Relaxed structures: Ba2CaSnSe4

In Ba2CaSnSe4, one Sn atom in 4 was replaced by Ag, In or Bi. All runs used one cell of 32 atoms, in which the atoms and the lattice relaxed.

Ag substituting for Sn in Ba2CaSnSe4 (P2/m), 1 in 4, spin-polarized, relaxed in r2SCAN:
32
Lattice="5.0735 0 7.3134 -7.669 9.0037 0.0261 -7.669 -9.0037 0.0261" pbc="T T T"
Ca -3.852 -2.207 0.026
Ca -3.852 2.207 0.026
Ba -7.634 -4.469 0.132
Ca -11.51 -2.254 0.066
Ca -11.51 2.254 0.066
Ba -7.634 4.469 0.132
Se -10.332 0 1.739
Se -6.243 -6.744 1.845
Se -2.705 0 1.753
Se -6.243 6.744 1.845
Se -2.762 -4.492 1.852
Se -6.257 -2.118 1.884
Se -6.257 2.117 1.884
Se -2.762 4.492 1.852
Ag -12.852 0 2.694
Sn -5.202 0 3.48
Ba -8.993 -2.233 3.719
Ba -1.22 -2.214 3.704
Ba -8.993 2.232 3.719
Ba -1.22 2.214 3.704
Sn -5.04 -4.579 3.913
Sn -5.04 4.579 3.913
Se -4.031 -6.605 5.528
Se -4.041 -2.417 5.477
Se -4.041 2.416 5.477
Se -4.031 6.605 5.528
Se -7.513 -4.506 5.638
Se -7.547 0 5.616
Se -7.513 4.506 5.638
Se 0.09 0 5.65
Ba -2.662 0 7.23
Ba 5.027 0 7.25

Ag substituting for Sn in Ba2CaSnSe4 (P2/m), 1 in 4, spin-polarized, relaxed in PBEsol (doubtful):
32
Lattice="5.008 0 7.2126 -7.5736 8.832 0.0284 -7.5736 -8.832 0.0284" pbc="T T T"
Ca -3.793 -2.182 0.036
Ca -3.793 2.182 0.036
Ba -7.568 -4.382 0.085
Ca -11.362 -2.207 0.062
Ca -11.362 2.207 0.062
Ba -7.568 4.382 0.085
Se -10.193 0 1.717
Se -6.164 -6.58 1.831
Se -2.725 -4.402 1.811
Se -2.674 0 1.765
Se -2.725 4.402 1.811
Se -6.164 6.58 1.831
Se -6.164 -2.177 1.917
Se -6.164 2.177 1.917
Ag -12.679 0 2.579
Sn -5.096 0 3.6
Sn -5.021 -4.456 3.75
Ba -8.906 -2.202 3.683
Ba -1.2 -2.164 3.664
Ba -8.906 2.201 3.683
Ba -1.2 2.164 3.664
Sn -5.021 4.456 3.75
Se -3.996 -6.498 5.44
Se -3.985 -2.27 5.396
Se -3.985 2.27 5.396
Se -3.996 6.498 5.44
Se -7.426 -4.41 5.553
Se -7.455 0 5.551
Se 0.097 0 5.598
Se -7.426 4.41 5.553
Ba -2.562 0 7.232
Ba 4.937 0 7.151

In substituting for Sn in Ba2CaSnSe4 (P2/m), 1 in 4, spin-polarized, relaxed in r2SCAN:
{"group": "C2/m", "cell": {"a": 15.417, "b": 17.879, "c": 8.94, "beta": 124.93}, "sites": [["Ba", "2a", 0, 0, 0], ["Ba", "2b", 0, 0.5, 0], ["Ba", "4g", 0, 0.2493, 0], ["Ba", "8j", 0.2497, 0.1248, 0.5008], ["Ca", "8j", 0.2496, 0.375, 0.9995], ["In", "2c", 0, 0, 0.5], ["Se", "4i", 0.242, 0, 0.7608], ["Se", "4i", 0.2435, 0.5, 0.7611], ["Se", "8j", 0.0095, 0.3749, 0.7474], ["Se", "8j", 0.0099, 0.1241, 0.7444], ["Se", "8j", 0.2438, 0.2503, 0.7618], ["Sn", "2d", 0, 0.5, 0.5], ["Sn", "4h", 0, 0.2495, 0.5]]}

In substituting for Sn in Ba2CaSnSe4 (P2/m), 1 in 4, spin-polarized, relaxed in PBEsol:
{"group": "C2/m", "cell": {"a": 15.2, "b": 17.638, "c": 8.824, "beta": 124.87}, "sites": [["Ba", "2a", 0, 0, 0], ["Ba", "2b", 0, 0.5, 0], ["Ba", "4g", 0, 0.2492, 0], ["Ba", "8j", 0.2494, 0.1248, 0.5007], ["Ca", "8j", 0.2494, 0.375, 0.9991], ["In", "2c", 0, 0, 0.5], ["Se", "4i", 0.242, 0, 0.761], ["Se", "4i", 0.2434, 0.5, 0.7606], ["Se", "8j", 0.009, 0.3748, 0.7471], ["Se", "8j", 0.01, 0.1241, 0.7447], ["Se", "8j", 0.2437, 0.2503, 0.7614], ["Sn", "2d", 0, 0.5, 0.5], ["Sn", "4h", 0, 0.2497, 0.5]]}

Bi substituting for Sn in Ba2CaSnSe4 (P2/m), 1 in 4, spin-polarized, relaxed in r2SCAN:
{"group": "C2/m", "cell": {"a": 15.293, "b": 18.134, "c": 8.888, "beta": 124.39}, "sites": [["Ba", "2a", 0, 0, 0], ["Ba", "2b", 0, 0.5, 0], ["Ba", "4g", 0, 0.2521, 0], ["Ba", "8j", 0.2472, 0.1245, 0.4997], ["Bi", "2c", 0, 0, 0.5], ["Ca", "8j", 0.2482, 0.3735, 0.9946], ["Se", "4i", 0.2418, 0, 0.7679], ["Se", "4i", 0.2443, 0.5, 0.7595], ["Se", "8j", 0.0084, 0.3767, 0.7464], ["Se", "8j", 0.0134, 0.1299, 0.7493], ["Se", "8j", 0.2438, 0.2504, 0.76], ["Sn", "2d", 0, 0.5, 0.5], ["Sn", "4h", 0, 0.252, 0.5]]}

Bi substituting for Sn in Ba2CaSnSe4 (P2/m), 1 in 4, spin-polarized, relaxed in PBEsol (doubtful):
{"group": "C2/m", "cell": {"a": 15.196, "b": 17.74, "c": 8.787, "beta": 124.97}, "sites": [["Ba", "2a", 0, 0, 0], ["Ba", "2b", 0, 0.5, 0], ["Ba", "4g", 0, 0.2489, 0], ["Ba", "8j", 0.2489, 0.3746, 0.5], ["Bi", "2c", 0, 0, 0.5], ["Ca", "8j", 0.249, 0.3741, 0.9977], ["Se", "4i", 0.2398, 0, 0.7584], ["Se", "4i", 0.2437, 0.5, 0.762], ["Se", "8j", 0.0096, 0.1242, 0.7415], ["Se", "8j", 0.0099, 0.3752, 0.7483], ["Se", "8j", 0.2439, 0.2501, 0.7618], ["Sn", "2d", 0, 0.5, 0.5], ["Sn", "4h", 0, 0.2528, 0.5]]}
